Relaxed structures: IrAl

The outermost plane of Al on both faces of a (110) film of IrAl was replaced by Ga, W or Pt. The film has 10 atoms in its cell. They relaxed, at the in-plane lattice that an earlier step gave it.

A (110) film of IrAl, about 11 Å thick, with Ga for the outermost Al, relaxed in PBEsol (GPAW):
10
Lattice="2.9894 0 0 0 4.2277 0 0 0 21.7135" pbc="T T F"
Ga 0 2.114 6.4
Ir 1.495 0 6.729
Al 0 0 8.728
Ir 1.495 2.114 8.791
Ir 1.495 0 10.857
Al 0 2.114 10.857
Ir 1.495 2.114 12.922
Al 0 0 12.986
Ir 1.495 0 14.985
Ga 0 2.114 15.314
